Relaxed structures: Au3Ag2In

Shear strain was applied to Au3Ag2In between [11-20] and [0001]. The strain is the decrease of the right angle between them, in hundredths of a radian. Indices refer to the conventional cell of the ordered crystal (P-6m2). Only the atoms relaxed in the strained cells.

Au3Ag2In (P-6m2), relaxed in BEEF-vdW (VASP):
{"group": "P-6m2", "cell": {"a": 3.065, "c": 14.485}, "sites": [["Ag", "2h", "1/3", "2/3", 0.3267], ["Au", "1c", "1/3", "2/3", 0], ["Au", "2i", "2/3", "1/3", 0.1644], ["In", "1f", "2/3", "1/3", 0.5]]}

Au3Ag2In (P-6m2), relaxed in HSE12s (our DFT code):
{"group": "P-6m2", "cell": {"a": 3.025, "c": 14.109}, "sites": [["Ag", "2h", "1/3", "2/3", 0.3274], ["Au", "1c", "1/3", "2/3", 0], ["Au", "2i", "2/3", "1/3", 0.1641], ["In", "1f", "2/3", "1/3", 0.5]]}

Au3Ag2In (P-6m2), relaxed in HSE06 (our DFT code):
{"group": "P-6m2", "cell": {"a": 3.021, "c": 14.074}, "sites": [["Ag", "2h", "1/3", "2/3", 0.3278], ["Au", "1c", "1/3", "2/3", 0], ["Au", "2i", "2/3", "1/3", 0.1643], ["In", "1f", "2/3", "1/3", 0.5]]}

Au3Ag2In (P-6m2), relaxed in WC (SIESTA):
{"group": "P-6m2", "cell": {"a": 2.963, "c": 14.233}, "sites": [["Ag", "2h", "1/3", "2/3", 0.3285], ["Au", "1c", "1/3", "2/3", 0], ["Au", "2i", "2/3", "1/3", 0.1658], ["In", "1f", "2/3", "1/3", 0.5]]}

Au3Ag2In (P-6m2), +0.75% shear strain between [11-20] and [0001], relaxed in r2SCAN (our DFT code):
{"group": "C2", "cell": {"a": 3.003, "b": 5.201, "c": 14.096, "beta": 90.43}, "sites": [["Ag", "4c", 0.0015, 0.3334, 0.3281], ["Au", "2a", 0, 0.3334, 0], ["Au", "4c", 0.0002, 0.6666, 0.1654], ["In", "2b", 0, 0.6666, 0.5]]}

Au3Ag2In (P-6m2), +0.75% shear strain between [11-20] and [0001], relaxed in PBEsol (our DFT code):
{"group": "C2", "cell": {"a": 2.964, "b": 5.133, "c": 13.975, "beta": 90.43}, "sites": [["Ag", "4c", 0.0013, 0.3334, 0.3289], ["Au", "2a", 0, 0.3334, 0], ["Au", "4c", 0.0003, 0.6666, 0.1656], ["In", "2b", 0, 0.6666, 0.5]]}

Au3Ag2In (P-6m2), +0.75% shear strain between [11-20] and [0001], relaxed in BEEF-vdW (VASP):
{"group": "C2", "cell": {"a": 3.065, "b": 5.308, "c": 14.487, "beta": 90.43}, "sites": [["Ag", "4c", 0.002, 0.3334, 0.3268], ["Au", "2a", 0, 0.3334, 0], ["Au", "4c", 0.0004, 0.6667, 0.1645], ["In", "2b", 0, 0.6666, 0.5]]}

Au3Ag2In (P-6m2), +0.75% shear strain between [11-20] and [0001], relaxed in HSE06 (our DFT code):
{"group": "C2", "cell": {"a": 3.021, "b": 5.232, "c": 14.074, "beta": 90.43}, "sites": [["Ag", "4c", 0.0005, 0.3334, 0.3278], ["Au", "2a", 0, 0.3334, 0], ["Au", "4c", 0, 0.6666, 0.1643], ["In", "2b", 0, 0.6666, 0.5]]}

Au3Ag2In (P-6m2), +0.75% shear strain between [11-20] and [0001], relaxed in WC (SIESTA):
{"group": "C2", "cell": {"a": 2.963, "b": 5.132, "c": 14.232, "beta": 90.43}, "sites": [["Ag", "4c", 0.0021, 0.3334, 0.3286], ["Au", "2a", 0, 0.3334, 0], ["Au", "4c", 0.0005, 0.6666, 0.1659], ["In", "2b", 0, 0.6666, 0.5]]}

Au3Ag2In (P-6m2), +1.5% shear strain between [11-20] and [0001], relaxed in r2SCAN (our DFT code):
{"group": "C2", "cell": {"a": 3.003, "b": 5.201, "c": 14.096, "beta": 90.86}, "sites": [["Ag", "4c", 0.0028, 0.3334, 0.3281], ["Au", "2a", 0, 0.3337, 0], ["Au", "4c", 0.0002, 0.6665, 0.1654], ["In", "2b", 0, 0.6664, 0.5]]}

Au3Ag2In (P-6m2), +1.5% shear strain between [11-20] and [0001], relaxed in PBEsol (our DFT code):
{"group": "C2", "cell": {"a": 2.964, "b": 5.133, "c": 13.975, "beta": 90.86}, "sites": [["Ag", "4c", 0.0022, 0.3334, 0.3289], ["Au", "2a", 0, 0.3337, 0], ["Au", "4c", 0.0003, 0.6665, 0.1657], ["In", "2b", 0, 0.6665, 0.5]]}

Au3Ag2In (P-6m2), +1.5% shear strain between [11-20] and [0001], relaxed in BEEF-vdW (VASP):
{"group": "C2", "cell": {"a": 3.065, "b": 5.308, "c": 14.487, "beta": 90.86}, "sites": [["Ag", "4c", 0.0041, 0.3334, 0.3267], ["Au", "2a", 0, 0.3336, 0], ["Au", "4c", 0.0011, 0.6665, 0.1645], ["In", "2b", 0, 0.6665, 0.5]]}

Au3Ag2In (P-6m2), +1.5% shear strain between [11-20] and [0001], relaxed in HSE06 (our DFT code):
{"group": "C2", "cell": {"a": 3.021, "b": 5.232, "c": 14.075, "beta": 90.86}, "sites": [["Ag", "4c", 0.0012, 0.3335, 0.3278], ["Au", "2a", 0, 0.3337, 0], ["Au", "4c", 0.0002, 0.6664, 0.1644], ["In", "2b", 0, 0.6665, 0.5]]}

Au3Ag2In (P-6m2), +1.5% shear strain between [11-20] and [0001], relaxed in WC (SIESTA):
{"group": "C2", "cell": {"a": 2.963, "b": 5.132, "c": 14.233, "beta": 90.86}, "sites": [["Ag", "4c", 0.0038, 0.3336, 0.3285], ["Au", "2a", 0, 0.3333, 0], ["Au", "4c", 0.0007, 0.6666, 0.1659], ["In", "2b", 0, 0.6664, 0.5]]}

Au3Ag2In (P-6m2), +2.25% shear strain between [11-20] and [0001], relaxed in r2SCAN (our DFT code):
{"group": "C2", "cell": {"a": 3.003, "b": 5.201, "c": 14.097, "beta": 91.29}, "sites": [["Ag", "4c", 0.0043, 0.3336, 0.3281], ["Au", "2a", 0, 0.334, 0], ["Au", "4c", 0.0004, 0.6664, 0.1654], ["In", "2b", 0, 0.666, 0.5]]}

Au3Ag2In (P-6m2), +2.25% shear strain between [11-20] and [0001], relaxed in PBEsol (our DFT code):
{"group": "C2", "cell": {"a": 2.964, "b": 5.133, "c": 13.976, "beta": 91.29}, "sites": [["Ag", "4c", 0.0035, 0.3336, 0.3289], ["Au", "2a", 0, 0.3341, 0], ["Au", "4c", 0.0005, 0.6663, 0.1657], ["In", "2b", 0, 0.666, 0.5]]}

Au3Ag2In (P-6m2), +2.25% shear strain between [11-20] and [0001], relaxed in BEEF-vdW (VASP):
{"group": "C2", "cell": {"a": 3.065, "b": 5.308, "c": 14.488, "beta": 91.29}, "sites": [["Ag", "4c", 0.0057, 0.3336, 0.3268], ["Au", "2a", 0, 0.3341, 0], ["Au", "4c", 0.0011, 0.6664, 0.1645], ["In", "2b", 0, 0.6658, 0.5]]}

Au3Ag2In (P-6m2), +2.25% shear strain between [11-20] and [0001], relaxed in r2SCAN+SOC (our DFT code):
{"group": "C2", "cell": {"a": 2.994, "b": 5.186, "c": 14.083, "beta": 91.29}, "sites": [["Ag", "4c", 0.0049, 0.3336, 0.3276], ["Au", "2a", 0, 0.334, 0], ["Au", "4c", 0.0011, 0.6664, 0.1648], ["In", "2b", 0, 0.6659, 0.5]]}

Au3Ag2In (P-6m2), +2.25% shear strain between [11-20] and [0001], relaxed in HSE12s (our DFT code):
{"group": "C2", "cell": {"a": 3.024, "b": 5.238, "c": 14.112, "beta": 91.29}, "sites": [["Ag", "4c", 0.0024, 0.3337, 0.3274], ["Au", "2a", 0, 0.3342, 0], ["Au", "4c", 0.0007, 0.6661, 0.1642], ["In", "2b", 0, 0.6662, 0.5]]}

Au3Ag2In (P-6m2), +2.25% shear strain between [11-20] and [0001], relaxed in HSE06 (our DFT code):
{"group": "C2", "cell": {"a": 3.021, "b": 5.232, "c": 14.075, "beta": 91.29}, "sites": [["Ag", "4c", 0.002, 0.3337, 0.3278], ["Au", "2a", 0, 0.3342, 0], ["Au", "4c", 0.0004, 0.6661, 0.1644], ["In", "2b", 0, 0.6662, 0.5]]}

Au3Ag2In (P-6m2), +2.25% shear strain between [11-20] and [0001], relaxed in WC (SIESTA):
{"group": "C2", "cell": {"a": 2.963, "b": 5.132, "c": 14.233, "beta": 91.29}, "sites": [["Ag", "4c", 0.0058, 0.3339, 0.3285], ["Au", "2a", 0, 0.3333, 0], ["Au", "4c", 0.0017, 0.6665, 0.1658], ["In", "2b", 0, 0.666, 0.5]]}
